Crystal record: HfTi2VN4 (Cm)

HfTi2VN4 was built from HfZr2VN4 (R3m; itself made from HfN by substitution) by replacing Zr by Ti.

The geometry is from PBEsol (420 eV cutoff) under symmetry constraints. Single-point runs followed with the hybrid HSE06. Values from the machine-learned potential MACE-MPA-0 follow a separate relaxation.

Computing times, on virtual CPUs of a shared AMD EPYC server
Method | k-points | One run
PBEsol | 10×6×10 | 2.1 min on 8 CPUs
r2SCAN | 10×6×10 | 2.3 min on 6 CPUs
HSE06 | 10×6×10 | 6.6 min on 16 CPUs
MACE-MPA-0 | n/a | under 1 s on 1 CPU
One run is the wall time to compute the 16-atom cell from scratch, at fixed geometry with those k-points, plus any analysis of its bands, orbitals and charges, which differs between methods.

To within 0.02 Å, the relaxed crystal has the higher symmetry R3m. In a test of crystals so near a higher symmetry, about one in twenty had stopped over 1 meV per atom short of its minimum. HSE06 tends to make a metal's bands too wide and its moments too large, so a GGA is often nearer to measurement. The density of states is a broadened average over interpolated bands, and can be 20% or more from the value at the Fermi level itself. The spins were started antiparallel, and another order may lie lower.

Method | Formation energy (eV/atom) | Volume per atom (Å³) | Bulk modulus (GPa) | Density of states within 0.4 eV of E_F (states/eV per atom)
PBEsol | −1.688 | 9.64 | n/a | 0.47
HSE06 | n/a | n/a | n/a | 0.28
MACE-MPA-0 | −1.576 | 9.93 | 242 | n/a

It has no band gap in PBEsol, and the states at the Fermi level are mainly Ti d and V d. It has none in HSE06 either. PBEsol+DMFT in the program w2dynamics has no result, as it moved more charge than its fixed density allows.

At 0 K, MACE-MPA-0 finds no imaginary vibration in a supercell of 64 atoms.

The crystal is monoclinic (Cm). Its primitive cell in POSCAR format:
HfTi2VN4
1.0
0 3.0238 0
-5.2317 0 0.0002
0.8775 -1.5119 9.7523
N V Ti Hf
8 2 4 2
Direct
0.9408 0.3137 0.8816
0.3165 0.4386 0.6329
0.1802 0.0597 0.3603
0.5624 0.1876 0.1248
0.4408 0.8138 0.8816
0.8165 0.9386 0.6329
0.6802 0.5597 0.3604
0.0623 0.6877 0.1246
0.1209 0.3735 0.2418
0.6209 0.8728 0.2418
0.0023 0.0019 0.0046
0.379 0.1263 0.758
0.5023 0.5019 0.0045
0.879 0.6263 0.758
0.748 0.2489 0.496
0.248 0.7489 0.4961